Relaxed structures: Al2O3

The amount of Si in Al2O3 was varied, by putting it in place of one Al atom (4-fold site) in cells of 30, 20 and 10 atoms. In each cell the atoms and the lattice relaxed.

Si substituting for Al (4-fold site) in Al2O3 (C2/m), 8.33% Si, relaxed in PBEsol (VASP):
30
Lattice="-1.4029 2.9143 5.5321 -4.5139 1.4578 -5.496 -5.9174 -4.3728 0.037" pbc="T T T"
O -5.001 -0.114 -4.086
Al -9.058 -1.458 -3.709
O -7.135 -1.457 -3.075
O -3.253 1.458 -2.386
O -9.163 0.006 -2.34
Al -7.319 -2.929 -1.695
Al -7.3 -0.007 -1.726
O -5.462 0.005 -1.399
O -5.463 2.915 -1.387
Al -4.531 -1.459 -1.091
Al -4.517 1.46 -1.082
Al -10.441 0 -1.048
O -7.651 -1.452 -0.583
O -1.733 -0.007 -0.609
O -7.572 1.463 -0.562
O -4.141 1.457 0.649
O -4.244 -1.446 0.658
O -10.158 -0.015 0.699
Al -1.397 -0.03 1.124
Si -7.382 1.452 1.127
Al -7.317 -1.427 1.155
O -6.397 0.11 1.446
O -6.389 -2.913 1.466
Al -4.486 0.016 1.8
Al -4.49 2.897 1.799
O -2.651 -0.007 2.432
O -8.57 -1.454 2.464
O -4.64 1.449 3.164
Al -2.778 1.48 3.76
O -6.875 -0.005 4.132

Si substituting for Al (4-fold site) in Al2O3 (C2/m), 12.5% Si, relaxed in PBEsol (VASP):
20
Lattice="-0.0078 -5.8013 -0.0025 5.9223 1.4585 -0.0577 -1.428 -2.9 5.5623" pbc="T T T"
O 1.599 -2.878 0.63
O 1.761 -0.007 0.618
Si 4.432 -4.252 1.032
Al 4.468 -1.466 1.059
O 5.347 0.128 1.345
O 5.484 -2.96 1.386
Al 1.421 -4.354 1.761
Al 1.371 -1.43 1.778
O 3.288 -4.371 2.399
O 3.249 -1.45 2.407
O 1.259 -5.811 3.14
O 1.251 -2.895 3.125
Al 3.125 -5.808 3.747
Al 3.134 -2.908 3.726
O -0.959 -7.268 4.124
O -0.955 -4.353 4.106
Al -0.029 -5.807 4.432
Al -0.005 -2.915 4.439
O 2.841 -7.276 4.9
O 2.785 -4.345 4.869

Si substituting for Al (4-fold site) in Al2O3 (C2/m), 25% Si, relaxed in PBEsol (VASP):
10
Lattice="0 2.8678 0 -1.6468 0 5.6392 5.9029 -1.4339 -0.3043" pbc="T T T"
O 1.366 0 0.693
Si 4.193 1.434 0.731
O 5.106 0 1.154
Al 1.178 1.434 1.816
O 3.171 1.434 2.211
O 1.191 0 3.16
Al 3.141 0 3.543
O -0.94 1.434 4.095
Al -0.045 0 4.564
O 2.918 1.434 4.708
